Computed properties of ScZnGa (P-62m)

ScZnGa was built from ScPdGa (P-62m) by replacing Pd by Zn.

How was it computed?
r2SCAN: meta-GGA DFT (VASP), gave the structure
PBEsol: plane-wave DFT (GPAW), relaxed for itself
PET-OMat-S: machine-learned potential, relaxed for itself
LDA: plane-wave DFT (VASP), at the r2SCAN geometry

Computing times, on virtual CPUs of a shared Intel Xeon server
Method | k-points | One run
r2SCAN (VASP) | 5×5×9 | not given
r2SCAN (GPAW) | 5×5×9 | 4.2 min on 4 CPUs
PBEsol (GPAW) | 5×5×9 | 2.2 min on 4 CPUs
LDA (VASP) | 5×5×9 | not given
SCAN (VASP) | 5×5×9 | not given
PET-OMat-S | n/a | under 1 s on 1 CPU
One run is the wall time to compute the 9-atom cell from scratch, at fixed geometry with those k-points, plus any analysis of its bands, orbitals and charges, which differs between methods.

The density of states is a broadened average over interpolated bands, and can be 20% or more from the value at the Fermi level itself.

Where are the atoms?
Hexagonal, P-62m (No. 189), with a = 7.202 Å, c = 3.470 Å
Sc 3f (0, 0.3816, 0)
Ga 3g (0, 0.7214, 1/2)
Zn 1a (0, 0, 0), 2d (1/3, 2/3, 1/2)

What is known of its stability?
At 0 K, PET-OMat-S finds a vibration that is very soft or unstable.

What does the calculation predict?
Formation energy (eV/atom): r2SCAN gives −0.486, PBEsol gives −0.476, PET-OMat-S gives −0.430
Volume per atom (Å³): r2SCAN gives 17.32, PBEsol gives 16.94, PET-OMat-S gives 17.75
Bulk modulus (GPa): PET-OMat-S gives 76
Density of states at E_F (states/eV per atom): r2SCAN gives 0.57, PBEsol gives 0.63, LDA gives 0.64

It has no band gap in r2SCAN, and the states at the Fermi level are mainly Sc d.